Relaxed structures: AlBSb2

One point defect at a time was put into AlBSb2: Al-on-B antisite; Sb vacancy (next to 3 Al and 1 B); Al vacancy. The perfect cell has 28 atoms. Its lattice was held, and the atoms relaxed.

A neutral Al-on-B antisite in AlBSb2 (R3m), 28-atom cell, relaxed in r2SCAN (VASP):
{"group": "R3", "cell": {"a": 10.667, "c": 20.31}, "sites": [["Al", "3a", 0, 0, 0.499], ["Al", "3a", 0, 0, 0.999], ["Al", "9b", 0.0506, 0.2435, 0.1662], ["Al", "9b", 0.1377, 0.7177, 0.4976], ["B", "9b", 0.0399, 0.2303, 0.6675], ["B", "9b", 0.1458, 0.7097, 0.9974], ["Sb", "3a", 0, 0, 0.3663], ["Sb", "3a", 0, 0, 0.8711], ["Sb", "9b", 0.0468, 0.2358, 0.5551], ["Sb", "9b", 0.0543, 0.2649, 0.0361], ["Sb", "9b", 0.1379, 0.7101, 0.3671], ["Sb", "9b", 0.1454, 0.716, 0.8845]]}

A neutral Al-on-B antisite in AlBSb2 (R3m), 28-atom cell, relaxed in PBEsol (VASP):
{"group": "R3", "cell": {"a": 10.585, "c": 20.299}, "sites": [["Al", "3a", 0, 0, 0.4983], ["Al", "3a", 0, 0, 0.9987], ["Al", "9b", 0.0514, 0.2442, 0.1655], ["Al", "9b", 0.1369, 0.7188, 0.497], ["B", "9b", 0.0393, 0.2296, 0.6682], ["B", "9b", 0.1454, 0.709, 0.9974], ["Sb", "3a", 0, 0, 0.3658], ["Sb", "3a", 0, 0, 0.8706], ["Sb", "9b", 0.0463, 0.2351, 0.5564], ["Sb", "9b", 0.0549, 0.2668, 0.0357], ["Sb", "9b", 0.1372, 0.7094, 0.3668], ["Sb", "9b", 0.146, 0.7166, 0.8852]]}

A neutral Sb vacancy (next to 3 Al and 1 B) in AlBSb2 (R3m), 28-atom cell, relaxed in r2SCAN (VASP):
{"group": "R3", "cell": {"a": 10.667, "c": 20.31}, "sites": [["Al", "3a", 0, 0, 0.3543], ["Al", "9b", 0.0632, 0.2471, 0.024], ["Al", "9b", 0.1738, 0.1409, 0.6917], ["B", "3a", 0, 0, 0.8666], ["B", "9b", 0.0508, 0.2385, 0.5203], ["B", "9b", 0.1411, 0.7166, 0.8552], ["Sb", "3a", 0, 0, 0.221], ["Sb", "9b", 0.046, 0.2351, 0.891], ["Sb", "9b", 0.0679, 0.2542, 0.4069], ["Sb", "9b", 0.1417, 0.7322, 0.7413], ["Sb", "9b", 0.1471, 0.715, 0.2243]]}

A neutral Sb vacancy (next to 3 Al and 1 B) in AlBSb2 (R3m), 28-atom cell, relaxed in PBEsol (VASP):
{"group": "R3", "cell": {"a": 10.585, "c": 20.299}, "sites": [["Al", "3a", 0, 0, 0.925], ["Al", "9b", 0.0646, 0.2486, 0.5945], ["Al", "9b", 0.1704, 0.1384, 0.2642], ["B", "3a", 0, 0, 0.4337], ["B", "9b", 0.0501, 0.2382, 0.0923], ["B", "9b", 0.1411, 0.7162, 0.4268], ["Sb", "3a", 0, 0, 0.7918], ["Sb", "9b", 0.0458, 0.2351, 0.4613], ["Sb", "9b", 0.0698, 0.2546, 0.9794], ["Sb", "9b", 0.1421, 0.7329, 0.3134], ["Sb", "9b", 0.1468, 0.715, 0.7962]]}
